Relaxed structures: Mg2SeTe

A uniaxial stress strained Mg2SeTe along [1-100]. Positive strain is tensile. Indices refer to the conventional cell of the ordered crystal (R-3m). On the cubic axes of the simpler crystal in which Se and Te aren't told apart, [1-100] is of the type <211>. The atoms and the rest of the lattice relaxed, so that the only stress is the imposed one.

Mg2SeTe (R-3m), relaxed in SOGGA11 (VASP):
{"group": "R-3m", "cell": {"a": 4.026, "c": 19.744}, "sites": [["Mg", "6c", 0, 0, 0.2442], ["Se", "3b", 0, 0, 0.5], ["Te", "3a", 0, 0, 0]]}

Mg2SeTe (R-3m), relaxed in LAK (VASP):
{"group": "R-3m", "cell": {"a": 4.069, "c": 19.968}, "sites": [["Mg", "6c", 0, 0, 0.2443], ["Se", "3b", 0, 0, 0.5], ["Te", "3a", 0, 0, 0]]}

Mg2SeTe (R-3m), relaxed in HSE06 (VASP):
{"group": "R-3m", "cell": {"a": 4.026, "c": 19.742}, "sites": [["Mg", "6c", 0, 0, 0.2444], ["Se", "3b", 0, 0, 0.5], ["Te", "3a", 0, 0, 0]]}

Mg2SeTe (R-3m), relaxed in optB88-vdW (SIESTA):
{"group": "R-3m", "cell": {"a": 4.086, "c": 20.002}, "sites": [["Mg", "6c", 0, 0, 0.2446], ["Se", "3b", 0, 0, 0.5], ["Te", "3a", 0, 0, 0]]}

Mg2SeTe (R-3m), -0.5% uniaxial strain along [1-100], relaxed in r2SCAN (VASP):
{"group": "C2/m", "cell": {"a": 6.957, "b": 4.041, "c": 7.0, "beta": 109.33}, "sites": [["Mg", "4i", 0.2448, 0, 0.7333], ["Se", "2d", 0, 0.5, 0.5], ["Te", "2a", 0, 0, 0]]}

Mg2SeTe (R-3m), -0.5% uniaxial strain along [1-100], relaxed in PBEsol (VASP):
{"group": "C2/m", "cell": {"a": 6.924, "b": 4.022, "c": 6.967, "beta": 109.36}, "sites": [["Mg", "4i", 0.2446, 0, 0.733], ["Se", "2d", 0, 0.5, 0.5], ["Te", "2a", 0, 0, 0]]}

Mg2SeTe (R-3m), -0.5% uniaxial strain along [1-100], relaxed in SOGGA11 (VASP):
{"group": "C2/m", "cell": {"a": 6.938, "b": 4.031, "c": 6.987, "beta": 109.38}, "sites": [["Mg", "4i", 0.2448, 0, 0.7325], ["Se", "2d", 0, 0.5, 0.5], ["Te", "2a", 0, 0, 0]]}

Mg2SeTe (R-3m), -0.5% uniaxial strain along [1-100], relaxed in LAK (VASP):
{"group": "C2/m", "cell": {"a": 7.012, "b": 4.074, "c": 7.058, "beta": 109.29}, "sites": [["Mg", "4i", 0.2447, 0, 0.7329], ["Se", "2d", 0, 0.5, 0.5], ["Te", "2a", 0, 0, 0]]}

Mg2SeTe (R-3m), -0.5% uniaxial strain along [1-100], relaxed in HSE06 (VASP):
{"group": "C2/m", "cell": {"a": 6.939, "b": 4.031, "c": 6.982, "beta": 109.34}, "sites": [["Mg", "4i", 0.2447, 0, 0.7332], ["Se", "2d", 0, 0.5, 0.5], ["Te", "2a", 0, 0, 0]]}

Mg2SeTe (R-3m), -0.5% uniaxial strain along [1-100], relaxed in optB88-vdW (SIESTA):
{"group": "C2/m", "cell": {"a": 7.042, "b": 4.091, "c": 7.075, "beta": 109.38}, "sites": [["Mg", "4i", 0.245, 0, 0.7337], ["Se", "2d", 0, 0.5, 0.5], ["Te", "2a", 0, 0, 0]]}

Mg2SeTe (R-3m), +0.5% uniaxial strain along [1-100], relaxed in r2SCAN (VASP):
{"group": "C2/m", "cell": {"a": 7.026, "b": 4.032, "c": 6.996, "beta": 109.59}, "sites": [["Mg", "4i", 0.2441, 0, 0.7334], ["Se", "2d", 0, 0.5, 0.5], ["Te", "2a", 0, 0, 0]]}

Mg2SeTe (R-3m), +0.5% uniaxial strain along [1-100], relaxed in PBEsol (VASP):
{"group": "C2/m", "cell": {"a": 6.993, "b": 4.013, "c": 6.959, "beta": 109.56}, "sites": [["Mg", "4i", 0.244, 0, 0.733], ["Se", "2d", 0, 0.5, 0.5], ["Te", "2a", 0, 0, 0]]}

Mg2SeTe (R-3m), +0.5% uniaxial strain along [1-100], relaxed in SOGGA11 (VASP):
{"group": "C2/m", "cell": {"a": 7.008, "b": 4.022, "c": 6.972, "beta": 109.52}, "sites": [["Mg", "4i", 0.2443, 0, 0.7326], ["Se", "2d", 0, 0.5, 0.5], ["Te", "2a", 0, 0, 0]]}

Mg2SeTe (R-3m), +0.5% uniaxial strain along [1-100], relaxed in LAK (VASP):
{"group": "C2/m", "cell": {"a": 7.082, "b": 4.063, "c": 7.059, "beta": 109.6}, "sites": [["Mg", "4i", 0.2437, 0, 0.7329], ["Se", "2d", 0, 0.5, 0.5], ["Te", "2a", 0, 0, 0]]}

Mg2SeTe (R-3m), +0.5% uniaxial strain along [1-100], relaxed in HSE06 (VASP):
{"group": "C2/m", "cell": {"a": 7.009, "b": 4.022, "c": 6.977, "beta": 109.58}, "sites": [["Mg", "4i", 0.244, 0, 0.7332], ["Se", "2d", 0, 0.5, 0.5], ["Te", "2a", 0, 0, 0]]}

Mg2SeTe (R-3m), +0.5% uniaxial strain along [1-100], relaxed in optB88-vdW (SIESTA):
{"group": "C2/m", "cell": {"a": 7.113, "b": 4.082, "c": 7.07, "beta": 109.6}, "sites": [["Mg", "4i", 0.2443, 0, 0.7337], ["Se", "2d", 0, 0.5, 0.5], ["Te", "2a", 0, 0, 0]]}

Mg2SeTe (R-3m), +1% uniaxial strain along [1-100], relaxed in r2SCAN (VASP):
{"group": "C2/m", "cell": {"a": 7.061, "b": 4.027, "c": 6.995, "beta": 109.73}, "sites": [["Mg", "4i", 0.2436, 0, 0.7334], ["Se", "2d", 0, 0.5, 0.5], ["Te", "2a", 0, 0, 0]]}

Mg2SeTe (R-3m), +1% uniaxial strain along [1-100], relaxed in PBEsol (VASP):
{"group": "C2/m", "cell": {"a": 7.028, "b": 4.009, "c": 6.955, "beta": 109.68}, "sites": [["Mg", "4i", 0.2437, 0, 0.7331], ["Se", "2d", 0, 0.5, 0.5], ["Te", "2a", 0, 0, 0]]}

Mg2SeTe (R-3m), +1% uniaxial strain along [1-100], relaxed in SOGGA11 (VASP):
{"group": "C2/m", "cell": {"a": 7.043, "b": 4.018, "c": 6.965, "beta": 109.6}, "sites": [["Mg", "4i", 0.244, 0, 0.7326], ["Se", "2d", 0, 0.5, 0.5], ["Te", "2a", 0, 0, 0]]}

Mg2SeTe (R-3m), +1% uniaxial strain along [1-100], relaxed in LDA (Quantum ESPRESSO):
{"group": "C2/m", "cell": {"a": 6.96, "b": 3.97, "c": 6.884, "beta": 109.69}, "sites": [["Mg", "4i", 0.2437, 0, 0.733], ["Se", "2d", 0, 0.5, 0.5], ["Te", "2a", 0, 0, 0]]}

Mg2SeTe (R-3m), +1% uniaxial strain along [1-100], relaxed in LAK (VASP):
{"group": "C2/m", "cell": {"a": 7.117, "b": 4.058, "c": 7.061, "beta": 109.78}, "sites": [["Mg", "4i", 0.2431, 0, 0.733], ["Se", "2d", 0, 0.5, 0.5], ["Te", "2a", 0, 0, 0]]}

Mg2SeTe (R-3m), +1% uniaxial strain along [1-100], relaxed in HSE06 (VASP):
{"group": "C2/m", "cell": {"a": 7.044, "b": 4.017, "c": 6.975, "beta": 109.72}, "sites": [["Mg", "4i", 0.2437, 0, 0.7333], ["Se", "2d", 0, 0.5, 0.5], ["Te", "2a", 0, 0, 0]]}

Mg2SeTe (R-3m), +1% uniaxial strain along [1-100], relaxed in optB88-vdW (SIESTA):
{"group": "C2/m", "cell": {"a": 7.149, "b": 4.078, "c": 7.067, "beta": 109.73}, "sites": [["Mg", "4i", 0.2439, 0, 0.7338], ["Se", "2d", 0, 0.5, 0.5], ["Te", "2a", 0, 0, 0]]}

Mg2SeTe (R-3m), +1% uniaxial strain along [1-100], other dimensions held, relaxed in r2SCAN (VASP):
{"group": "C2/m", "cell": {"a": 7.061, "b": 4.037, "c": 7.005, "beta": 109.63}, "sites": [["Mg", "4i", 0.2438, 0, 0.7335], ["Se", "2d", 0, 0.5, 0.5], ["Te", "2a", 0, 0, 0]]}

Mg2SeTe (R-3m), +1% uniaxial strain along [1-100], other dimensions held, relaxed in PBEsol (VASP):
{"group": "C2/m", "cell": {"a": 7.028, "b": 4.018, "c": 6.97, "beta": 109.64}, "sites": [["Mg", "4i", 0.2438, 0, 0.7331], ["Se", "2d", 0, 0.5, 0.5], ["Te", "2a", 0, 0, 0]]}

Mg2SeTe (R-3m), +1% uniaxial strain along [1-100], other dimensions held, relaxed in SOGGA11 (VASP):
{"group": "C2/m", "cell": {"a": 7.043, "b": 4.026, "c": 6.988, "beta": 109.63}, "sites": [["Mg", "4i", 0.2441, 0, 0.7326], ["Se", "2d", 0, 0.5, 0.5], ["Te", "2a", 0, 0, 0]]}

Mg2SeTe (R-3m), +1% uniaxial strain along [1-100], other dimensions held, relaxed in LAK (VASP):
{"group": "C2/m", "cell": {"a": 7.117, "b": 4.069, "c": 7.066, "beta": 109.62}, "sites": [["Mg", "4i", 0.2435, 0, 0.733], ["Se", "2d", 0, 0.5, 0.5], ["Te", "2a", 0, 0, 0]]}

Mg2SeTe (R-3m), +1% uniaxial strain along [1-100], other dimensions held, relaxed in HSE06 (VASP):
{"group": "C2/m", "cell": {"a": 7.044, "b": 4.026, "c": 6.987, "beta": 109.64}, "sites": [["Mg", "4i", 0.2438, 0, 0.7333], ["Se", "2d", 0, 0.5, 0.5], ["Te", "2a", 0, 0, 0]]}

Mg2SeTe (R-3m), +1% uniaxial strain along [1-100], other dimensions held, relaxed in optB88-vdW (SIESTA):
{"group": "C2/m", "cell": {"a": 7.149, "b": 4.086, "c": 7.081, "beta": 109.67}, "sites": [["Mg", "4i", 0.244, 0, 0.7337], ["Se", "2d", 0, 0.5, 0.5], ["Te", "2a", 0, 0, 0]]}
